Crystal record: CoAgGaSb (Pmn21)

CoAgGaSb was derived from CoAgAlSb (Pmn21; itself made from NiSi by substitution) by replacing Al by Ga.

The DFT code relaxed the cell in PBE, with the DFT code's soft PAW datasets, plane waves to 420 eV, Gaussian smearing of 0.1 eV. A copy was also relaxed with the machine-learned potential PET-OMat-S.

Computing times, on virtual CPUs of a shared Intel Xeon (Granite Rapids) server
Method | k-points | One run
PBE | 10×6×7 | 2.5 min on 2 CPUs
r2SCAN+rVV10 | 10×6×7 | 3.9 min on 1 CPU
PET-OMat-S | n/a | under 1 s on 1 CPU
One run is the wall time to compute the 8-atom cell from scratch, at fixed geometry with those k-points, plus any analysis of its bands, orbitals and charges, which differs between methods.

A machine-learned potential finds that this structure, once disturbed, distorts and gains at least 20 meV per atom. The density of states is a broadened average over interpolated bands, and can be 20% or more from the value at the Fermi level itself. The properties listed below are for a state with no moment on Co.

Method | Formation energy (eV/atom) | Volume per atom (Å³) | Density of states at E_F (states/eV per atom)
PBE | 0.069 | 17.57 | 0.61
PET-OMat-S | 0.062 | 17.62 | n/a

It has no band gap in PBE.

At 0 K, PET-OMat-S finds it unstable against strain. In PBE it is unstable against its elements.

{"space_group": "Pmn21 (No. 31)", "abc_angstrom": [3.805, 7.101, 5.202], "angles": [90, 90, 90], "sites": [["Ga", "2a", 0, 0.3329, 0.1492], ["Co", "2a", 0, 0.8067, 0.8567], ["Ag", "2a", 0, 0.4056, 0.6488], ["Sb", "2a", 0, 0.9259, 0.3453]]}